Computed properties of Ir2RhSe8 (P-1)

Ir2RhSe8 was derived from Ir3S8 (R-3) by replacing 33.3% of the Ir by Rh in an ordered pattern, then replacing S by Se.

Structure relaxed by r2SCAN in the program VASP. Also run on that structure: the hybrid HSE06 (VASP). Relaxed separately: PBEsol (VASP) and the machine-learned potential PET-OMAD-S.

Computing times, on virtual CPUs of a shared Intel Xeon server
Method | k-points | One run
r2SCAN (VASP) | 6×6×6 | not given
r2SCAN (GPAW) | 6×6×6 | 7.8 min on 8 CPUs
PBEsol (VASP) | 6×6×6 | not given
rMS-RPBEl (VASP) | 6×6×6 | not given
rSCAN (VASP) | 6×6×6 | not given
HSE06 (VASP) | 6×6×6 | not given
PET-OMAD-S | n/a | under 1 s on 1 CPU
One run is the wall time to compute the 11-atom cell from scratch, at fixed geometry with those k-points, plus any analysis of its bands, orbitals and charges, which differs between methods. HSE06 (VASP) takes its exact exchange from every second k-point along each axis.

HSE06 tends to make a metal's bands too wide and its moments too large, so a GGA is often nearer to measurement. The density of states is a broadened average over interpolated bands, and can be 20% or more from the value at the Fermi level itself.

Property | Method and value
Formation energy (eV/atom) | r2SCAN gives −0.392, PBEsol gives −0.369, PET-OMAD-S gives −0.372
Volume per atom (Å³) | r2SCAN gives 19.84, PBEsol gives 19.16, PET-OMAD-S gives 19.11
Bulk modulus (GPa) | PET-OMAD-S gives 83
Density of states within 0.4 eV of E_F (states/eV per atom) | r2SCAN gives 0.35, HSE06 gives 0.30, PBEsol gives 0.35

It has no band gap in r2SCAN, and the states at the Fermi level are mainly Se p, Ir d and Rh d. It has none in HSE06 either. Local-orbital vdW-DF2 in the program SIESTA disagrees on the volume per atom, giving 23.36 Å³.

At 0 K, PET-OMAD-S finds no imaginary vibration at the zone centre.

The crystal is triclinic (P-1). Its primitive cell in POSCAR format:
Ir2RhSe8
1.0
4.2648 2.4719 3.4482
-4.265 2.4794 3.4435
0.0063 -4.9507 3.4457
Se Rh Ir
8 1 2
Direct
0.1237 0.1245 0.1227
0.8763 0.8755 0.8773
0.3846 0.6202 0.116
0.6154 0.3798 0.884
0.1158 0.3864 0.6192
0.8842 0.6136 0.3808
0.6185 0.115 0.3851
0.3815 0.885 0.6149
0 0 0.5
0.5 0 0
0 0.5 0